Relaxed structures: Rh2MoO6

Films of Rh2MoO6 with (001) faces were cut to different thicknesses. Each has the bulk's composition, and bare surfaces. The in-plane lattice was held at the bulk's, and all atoms relaxed.

Rh2MoO6 (P42/mnm), relaxed in r2SCAN:
{"group": "P4_2/mnm", "cell": {"a": 4.609, "c": 9.075}, "sites": [["Mo", "2a", 0, 0, 0], ["O", "4f", 0.1981, 0.8019, 0.5], ["O", "8j", 0.1966, 0.8034, 0.1566], ["Rh", "4e", 0, 0, 0.3315]]}

Rh2MoO6 (P42/mnm), relaxed in PBEsol:
{"group": "P4_2/mnm", "cell": {"a": 4.594, "c": 9.01}, "sites": [["Mo", "2a", 0, 0, 0], ["O", "4f", 0.1971, 0.8029, 0.5], ["O", "8j", 0.1984, 0.8016, 0.1579], ["Rh", "4e", 0, 0, 0.3305]]}

The (001) surface of Rh2MoO6 (P42/mnm), 4.5 Å film, relaxed in r2SCAN:
9
Lattice="4.6089 0 0 0 4.6089 0 0 0 16.0541" pbc="T T F"
Rh 2.304 2.304 6.598
O 3.693 0.916 6.656
O 0.916 3.693 6.656
Mo 0 0 8.027
O 1.413 1.413 8.027
O 3.196 3.196 8.027
O 3.693 0.916 9.398
O 0.916 3.693 9.398
Rh 2.304 2.304 9.457

The (001) surface of Rh2MoO6 (P42/mnm), 4.5 Å film, relaxed in PBEsol:
9
Lattice="4.5948 0 0 0 4.5948 0 0 0 16.0541" pbc="T T F"
O 3.664 0.931 6.649
Rh 2.297 2.297 6.597
O 0.931 3.664 6.649
Mo 0 0 8.027
O 1.391 1.391 8.027
O 3.204 3.204 8.027
O 3.664 0.931 9.405
O 0.931 3.664 9.405
Rh 2.297 2.297 9.457

The (001) surface of Rh2MoO6 (P42/mnm), 9.0 Å film, relaxed in r2SCAN:
18
Lattice="4.6089 0 0 0 4.6089 0 0 0 20.5588" pbc="T T F"
O 3.666 0.943 6.619
Rh 2.304 2.304 6.604
O 0.943 3.666 6.619
Mo 0 0 7.822
O 1.381 1.381 8.038
O 3.228 3.228 8.038
O 3.73 0.878 9.446
O 0.878 3.73 9.446
Rh 2.304 2.304 9.578
Rh 0 0 10.981
O 1.426 1.426 11.113
O 3.183 3.183 11.113
O 3.686 0.923 12.52
O 0.923 3.686 12.52
Mo 2.304 2.304 12.737
O 1.361 1.361 13.939
O 3.248 3.248 13.939
Rh 0 0 13.955

The (001) surface of Rh2MoO6 (P42/mnm), 9.0 Å film, relaxed in PBEsol:
18
Lattice="4.5948 0 0 0 4.5948 0 0 0 20.5588" pbc="T T F"
O 3.641 0.954 6.632
Rh 2.297 2.297 6.618
O 0.954 3.641 6.632
Mo 0 0 7.819
O 1.37 1.37 8.072
O 3.225 3.225 8.072
O 3.71 0.885 9.464
O 0.885 3.71 9.464
Rh 2.297 2.297 9.583
Rh 0 0 10.975
O 1.412 1.412 11.095
O 3.182 3.182 11.095
O 3.667 0.928 12.487
O 0.928 3.667 12.487
Mo 2.297 2.297 12.739
Rh 0 0 13.941
O 1.343 1.343 13.927
O 3.252 3.252 13.927

The (001) surface of Rh2MoO6 (P42/mnm), 13.5 Å film, relaxed in r2SCAN:
27
Lattice="4.6089 0 0 0 4.6089 0 0 0 25.0635" pbc="T T F"
O 3.667 0.942 6.616
Rh 2.304 2.304 6.586
O 0.942 3.667 6.616
Mo 0 0 7.826
O 1.387 1.387 8.024
O 3.222 3.222 8.024
O 3.731 0.878 9.437
O 0.878 3.731 9.437
Rh 2.304 2.304 9.549
Rh 0 0 10.992
O 1.394 1.394 11.113
O 3.215 3.215 11.113
O 3.688 0.921 12.532
Mo 2.304 2.304 12.532
O 0.921 3.688 12.532
O 1.394 1.394 13.95
O 3.215 3.215 13.95
Rh 0 0 14.071
Rh 2.304 2.304 15.514
O 3.731 0.878 15.626
O 0.878 3.731 15.626
O 1.387 1.387 17.039
O 3.222 3.222 17.039
Mo 0 0 17.238
O 3.667 0.942 18.448
O 0.942 3.667 18.448
Rh 2.304 2.304 18.477

The (001) surface of Rh2MoO6 (P42/mnm), 13.5 Å film, relaxed in PBEsol:
27
Lattice="4.5948 0 0 0 4.5948 0 0 0 25.0635" pbc="T T F"
O 3.643 0.952 6.638
Rh 2.297 2.297 6.611
O 0.952 3.643 6.638
Mo 0 0 7.835
O 1.376 1.376 8.066
O 3.219 3.219 8.066
O 3.712 0.883 9.466
O 0.883 3.712 9.466
Rh 2.297 2.297 9.569
Rh 0 0 10.997
O 1.384 1.384 11.108
O 3.211 3.211 11.108
O 3.683 0.912 12.532
Mo 2.297 2.297 12.532
O 0.912 3.683 12.532
O 1.384 1.384 13.956
O 3.211 3.211 13.956
Rh 0 0 14.067
Rh 2.297 2.297 15.494
O 3.712 0.883 15.597
O 0.883 3.712 15.597
O 1.376 1.376 16.997
O 3.219 3.219 16.997
Mo 0 0 17.228
O 3.643 0.952 18.426
O 0.952 3.643 18.426
Rh 2.297 2.297 18.452

The (001) surface of Rh2MoO6 (P42/mnm), 18.0 Å film, relaxed in r2SCAN:
36
Lattice="4.6089 0 0 0 4.6089 0 0 0 29.5682" pbc="T T F"
O 3.667 0.942 6.598
Rh 2.304 2.304 6.569
O 0.942 3.667 6.598
Mo 0 0 7.807
O 1.386 1.386 8.007
O 3.223 3.223 8.007
O 3.732 0.877 9.42
O 0.877 3.732 9.42
Rh 2.304 2.304 9.532
Rh 0 0 10.974
O 1.401 1.401 11.098
O 3.208 3.208 11.098
O 3.693 0.916 12.519
Mo 2.304 2.304 12.536
O 0.916 3.693 12.519
O 1.392 1.392 13.939
O 3.217 3.217 13.939
Rh 0 0 14.044
Rh 2.304 2.304 15.524
O 3.697 0.912 15.629
O 0.912 3.697 15.629
Mo 0 0 17.032
O 1.388 1.388 17.049
O 3.22 3.22 17.049
O 3.705 0.903 18.47
O 0.903 3.705 18.47
Rh 2.304 2.304 18.594
Rh 0 0 20.036
O 1.427 1.427 20.148
O 3.181 3.181 20.148
O 3.691 0.918 21.561
O 0.918 3.691 21.561
Mo 2.304 2.304 21.761
Rh 0 0 22.999
O 1.363 1.363 22.971
O 3.246 3.246 22.971

The (001) surface of Rh2MoO6 (P42/mnm), 18.0 Å film, relaxed in PBEsol:
36
Lattice="4.5948 0 0 0 4.5948 0 0 0 29.5682" pbc="T T F"
O 3.643 0.952 6.638
Rh 2.297 2.297 6.613
O 0.952 3.643 6.638
Mo 0 0 7.834
O 1.376 1.376 8.067
O 3.219 3.219 8.067
O 3.712 0.883 9.466
O 0.883 3.712 9.466
Rh 2.297 2.297 9.571
Rh 0 0 10.995
O 1.388 1.388 11.11
O 3.207 3.207 11.11
O 3.686 0.909 12.532
O 0.909 3.686 12.532
Mo 2.297 2.297 12.551
O 1.381 1.381 13.957
O 3.214 3.214 13.957
Rh 0 0 14.056
Rh 2.297 2.297 15.512
O 3.679 0.916 15.611
O 0.916 3.679 15.611
Mo 0 0 17.017
O 1.389 1.389 17.036
O 3.206 3.206 17.036
O 3.686 0.909 18.458
O 0.909 3.686 18.458
Rh 2.297 2.297 18.573
Rh 0 0 19.997
O 1.415 1.415 20.102
O 3.18 3.18 20.102
O 3.673 0.922 21.501
O 0.922 3.673 21.501
Mo 2.297 2.297 21.734
O 1.345 1.345 22.93
O 3.25 3.25 22.93
Rh 0 0 22.956
